CaNbO3 (I4/mcm)

This crystal was built from SrNbO3 (I4/mcm) by replacing Sr by Ca.

Method
Our DFT code relaxed the cell in r2SCAN, with our DFT code's soft PAW datasets, plane waves to 500 eV, Gaussian smearing of 0.1 eV. A copy was also relaxed with the hybrid HSE06 (our DFT code), the machine-learned potential MACE-MPA-0 and the hybrid HISS (our DFT code).

Computing times, on virtual CPUs of a shared AMD EPYC server
Method | k-points | One run
r2SCAN (our DFT code) | 7×7×7 | 28 s on 1 CPU
r2SCAN (VASP) | 7×7×7 | not given
r2SCAN+rVV10 (VASP) | 7×7×7 | not given
OFR2 (VASP) | 7×7×7 | not given
HISS (our DFT code) | 7×7×7 | 38 s on 6 CPUs
HSE06 (our DFT code) | 7×7×7 | 38 s on 6 CPUs
MACE-MPA-0 | n/a | under 1 s on 1 CPU
PBEsol+DMFT (w2dynamics) | 8×8×8 | not given
One run is the wall time to compute the 10-atom cell from scratch, at fixed geometry with those k-points, plus any analysis of its bands, orbitals and charges, which differs between methods. DMFT's k-points and times are for primitive cells, which can have fewer atoms, and one run covers its bands and all the iterations of its loop.

A machine-learned potential finds that this structure, once disturbed, distorts and gains at least 32 meV per atom. HSE06 tends to make a metal's bands too wide and its moments too large, so a GGA is often nearer to measurement. HISS tends to make a metal's bands too wide and its moments too large, so a GGA is often nearer to measurement. HISS is a doubly range-separated hybrid on PBE, with exact exchange only at middle range. The density of states is a broadened average over interpolated bands, and can be 20% or more from the value at the Fermi level itself.

Structure
data_CaNbO3
_symmetry_space_group_name_H-M 'I4/mcm'
_symmetry_Int_Tables_number 140
_cell_length_a 5.536
_cell_length_b 5.536
_cell_length_c 8.066
_cell_angle_alpha 90
_cell_angle_beta 90
_cell_angle_gamma 90
loop_
_atom_site_label
_atom_site_fract_x
_atom_site_fract_y
_atom_site_fract_z
O1 0 0 0.25
O2 0.3143 0.1857 0
Ca1 0 0.5 0.25
Nb1 0 0 0

Properties
Property | r2SCAN | HSE06 | MACE-MPA-0 | HISS
Formation energy (eV/atom) | −3.026 | −2.817 | −2.874 | n/a
Volume per atom (Å³) | 12.36 | 12.27 | 12.77 | 12.17
Density of states within 0.4 eV of E_F (states/eV per atom) | 0.31 | 0.25 | n/a | 0.25

It has no band gap in r2SCAN, and the states at the Fermi level are mainly Nb d. It has none in HISS or HSE06 either. Dynamical mean-field theory (PBEsol+DMFT in w2dynamics; U = 3.1 eV and J = 0.48 eV on Nb d; a static U of 8 eV on O p) describes the paramagnet at 600 K. Such results depend on U and J, and some true Mott insulators stay metals. The paramagnet is a Fermi liquid. It has a mass enhancement of 1.3 and no large unscreened d moment.

Stability
At 0 K, HISS finds it unstable, with imaginary vibration at the zone centre (down to 125i cm⁻¹).